Relaxed structures: Sc2ZrInO

In Sc2ZrInO, a fraction x of the O atoms was replaced by N. Every composition used one cell of 10 atoms with 2 of these sites, and the atoms and the lattice relaxed.

Sc2ZrInO (P4/mmm), relaxed in r2SCAN (our DFT code):
{"group": "P4/mmm", "cell": {"a": 4.374, "c": 4.625}, "sites": [["In", "1c", 0.5, 0.5, 0], ["O", "1b", 0, 0, 0.5], ["Sc", "2e", 0, 0.5, 0.5], ["Zr", "1a", 0, 0, 0]]}

Sc2ZrInO (P4/mmm), relaxed in PBEsol (our DFT code):
{"group": "P4/mmm", "cell": {"a": 4.349, "c": 4.546}, "sites": [["In", "1c", 0.5, 0.5, 0], ["O", "1b", 0, 0, 0.5], ["Sc", "2e", 0, 0.5, 0.5], ["Zr", "1a", 0, 0, 0]]}

Sc2ZrInO (P4/mmm), relaxed in LDA (VASP):
{"group": "P4/mmm", "cell": {"a": 4.312, "c": 4.494}, "sites": [["In", "1c", 0.5, 0.5, 0], ["O", "1b", 0, 0, 0.5], ["Sc", "2e", 0, 0.5, 0.5], ["Zr", "1a", 0, 0, 0]]}

Sc2ZrInO (P4/mmm), relaxed in MS-PBEl (VASP):
{"group": "P4/mmm", "cell": {"a": 4.402, "c": 4.636}, "sites": [["In", "1c", 0.5, 0.5, 0], ["O", "1b", 0, 0, 0.5], ["Sc", "2e", 0, 0.5, 0.5], ["Zr", "1a", 0, 0, 0]]}

Sc2ZrInO (P4/mmm), relaxed in r2SCAN+rVV10 (our DFT code):
{"group": "P4/mmm", "cell": {"a": 4.361, "c": 4.609}, "sites": [["In", "1c", 0.5, 0.5, 0], ["O", "1b", 0, 0, 0.5], ["Sc", "2e", 0, 0.5, 0.5], ["Zr", "1a", 0, 0, 0]]}

Sc2ZrInO (P4/mmm), relaxed in HSE06 (our DFT code):
{"group": "P4/mmm", "cell": {"a": 4.36, "c": 4.637}, "sites": [["In", "1c", 0.5, 0.5, 0], ["O", "1b", 0, 0, 0.5], ["Sc", "2e", 0, 0.5, 0.5], ["Zr", "1a", 0, 0, 0]]}

Sc2ZrInO (P4/mmm), relaxed in vdW-DF2 (SIESTA):
{"group": "P4/mmm", "cell": {"a": 4.474, "c": 4.738}, "sites": [["In", "1c", 0.5, 0.5, 0], ["O", "1b", 0, 0, 0.5], ["Sc", "2e", 0, 0.5, 0.5], ["Zr", "1a", 0, 0, 0]]}

Sc4Zr2In2ON (I4/mmm), relaxed in LDA (VASP):
{"group": "I4/mmm", "cell": {"a": 6.161, "c": 8.859}, "sites": [["In", "4d", 0, 0.5, 0.25], ["N", "2a", 0, 0, 0], ["O", "2b", 0, 0, 0.5], ["Sc", "8h", 0.2491, 0.2491, 0], ["Zr", "4e", 0, 0, 0.2467]]}

Sc4Zr2In2ON (I4/mmm), relaxed in MS-PBEl (VASP):
{"group": "I4/mmm", "cell": {"a": 6.3, "c": 9.073}, "sites": [["In", "4d", 0, 0.5, 0.25], ["N", "2a", 0, 0, 0], ["O", "2b", 0, 0, 0.5], ["Sc", "8h", 0.2491, 0.2491, 0], ["Zr", "4e", 0, 0, 0.245]]}

Sc4Zr2In2ON (I4/mmm), relaxed in r2SCAN+rVV10 (our DFT code):
{"group": "I4/mmm", "cell": {"a": 6.243, "c": 9.032}, "sites": [["In", "4d", 0, 0.5, 0.25], ["N", "2a", 0, 0, 0], ["O", "2b", 0, 0, 0.5], ["Sc", "8h", 0.249, 0.249, 0], ["Zr", "4e", 0, 0, 0.2456]]}

Sc4Zr2In2ON (I4/mmm), relaxed in HSE06 (our DFT code):
{"group": "I4/mmm", "cell": {"a": 6.245, "c": 9.06}, "sites": [["In", "4d", 0, 0.5, 0.25], ["N", "2a", 0, 0, 0], ["O", "2b", 0, 0, 0.5], ["Sc", "8h", 0.2486, 0.2486, 0], ["Zr", "4e", 0, 0, 0.2448]]}

Sc4Zr2In2ON (I4/mmm), relaxed in vdW-DF2 (SIESTA):
{"group": "I4/mmm", "cell": {"a": 6.408, "c": 9.252}, "sites": [["In", "4d", 0, 0.5, 0.25], ["N", "2a", 0, 0, 0], ["O", "2b", 0, 0, 0.5], ["Sc", "8h", 0.2489, 0.2489, 0], ["Zr", "4e", 0, 0, 0.2455]]}

Sc2ZrInN (P4/mmm), relaxed in r2SCAN (our DFT code):
{"group": "P4/mmm", "cell": {"a": 4.452, "c": 4.502}, "sites": [["In", "1c", 0.5, 0.5, 0], ["N", "1b", 0, 0, 0.5], ["Sc", "2e", 0, 0.5, 0.5], ["Zr", "1a", 0, 0, 0]]}

Sc2ZrInN (P4/mmm), relaxed in PBEsol (our DFT code):
{"group": "P4/mmm", "cell": {"a": 4.412, "c": 4.463}, "sites": [["In", "1c", 0.5, 0.5, 0], ["N", "1b", 0, 0, 0.5], ["Sc", "2e", 0, 0.5, 0.5], ["Zr", "1a", 0, 0, 0]]}

Sc2ZrInN (P4/mmm), relaxed in r2SCAN+rVV10 (our DFT code):
{"group": "P4/mmm", "cell": {"a": 4.439, "c": 4.492}, "sites": [["In", "1c", 0.5, 0.5, 0], ["N", "1b", 0, 0, 0.5], ["Sc", "2e", 0, 0.5, 0.5], ["Zr", "1a", 0, 0, 0]]}

Sc2ZrInN (P4/mmm), relaxed in HSE06 (our DFT code):
{"group": "P4/mmm", "cell": {"a": 4.442, "c": 4.493}, "sites": [["In", "1c", 0.5, 0.5, 0], ["N", "1b", 0, 0, 0.5], ["Sc", "2e", 0, 0.5, 0.5], ["Zr", "1a", 0, 0, 0]]}
